Mo2V2S3Te5 (P3m1)

The starting structure is that of MoTe2 (P6_3/mmc), with 3/8 of the Te replaced by S and 1/2 of the Mo replaced by V in one ordered arrangement.

Structure relaxed by r2SCAN+rVV10 in our DFT code. Also run on that structure: the hybrid HSE06 (our DFT code). Relaxed separately: rVV10 (our DFT code).

Computing times, on virtual CPUs of a shared AMD EPYC server
Method | k-points | One run
r2SCAN+rVV10 (our DFT code) | 10×10×1 | 2.1 min on 2 CPUs
r2SCAN+rVV10 (VASP) | 10×10×1 | not given
rVV10 (our DFT code) | 10×10×1 | 1.8 min on 1 CPU
r2SCAN (our DFT code) | 10×10×1 | 87 s on 1 CPU
HSE06 (our DFT code) | 10×10×1 | 6.8 min on 8 CPUs
One run is the wall time to compute the 12-atom cell from scratch, at fixed geometry with those k-points, plus any analysis of its bands, orbitals and charges, which differs between methods.

r2SCAN+rVV10 tends to overstate a metal's moments. The formation energy's elemental references include the S8 molecule. HSE06 tends to make a metal's bands too wide and its moments too large, so a GGA is often nearer to measurement. Bulk Mo2V2S3Te5 was computed with parallel spins. At its relaxed geometry under rVV10, the lower of two antiparallel starts ends within 15 meV per magnetic atom, so the true order is left open. That test may not hold for r2SCAN+rVV10, which finds much larger moments.

The crystal is trigonal (P3m1). Its primitive cell in POSCAR format:
Mo2V2S3Te5
1.0
3.4213 0 0
-1.7106 2.9629 0
0 0 26.6322
S V Mo Te
3 2 2 5
Direct
0.3333 0.6667 0.4425
0.6667 0.3333 0.6849
0.3333 0.6667 0.9295
0.3333 0.6667 0.1181
0.3333 0.6667 0.6357
0.6667 0.3333 0.3882
0.6667 0.3333 0.8755
0.3333 0.6667 0.3181
0.6667 0.3333 0.0511
0.6667 0.3333 0.1853
0.3333 0.6667 0.8053
0.6667 0.3333 0.5657

Property | Method and value
Formation energy (eV/atom) | r2SCAN+rVV10 gives −0.583, rVV10 gives −0.452
Spin moment per atom (μB) | r2SCAN+rVV10 gives 0.17, HSE06 gives 0.18, rVV10 gives 0.14
Volume per atom (Å³) | r2SCAN+rVV10 gives 22.50, rVV10 gives 23.08
Bulk modulus (GPa) | rVV10 gives 43

It has no band gap in r2SCAN+rVV10. It has none in HSE06 either. VdW-DF2 in the program VASP disagrees on the volume per atom, giving 25.62 Å³.

At 0 K, rVV10 finds no imaginary vibration at the zone centre.